Relaxed structures: CuMoN2

In CuMoN2, every Mo atom was replaced by Ti or W. Each began in the structure of CuMoN2, and the atoms and the lattice relaxed within its symmetry.

CuWN2 (P63/mmc), spin-polarized, unstable to distortion according to a learned potential, relaxed in PBEsol (VASP):
{"group": "P6_3/mmc", "cell": {"a": 2.903, "c": 10.645}, "sites": [["Cu", "2a", 0, 0, 0], ["N", "4f", "1/3", "2/3", 0.1328], ["W", "2d", "1/3", "2/3", 0.75]]}

CuTiN2 (P63/mmc), held on the lattice of CuMoN2, relaxed in PBEsol (VASP):
{"group": "P6_3/mmc", "cell": {"a": 2.893, "c": 10.52}, "sites": [["Cu", "2a", 0, 0, 0], ["N", "4f", "1/3", "2/3", 0.1368], ["Ti", "2d", "1/3", "2/3", 0.75]]}
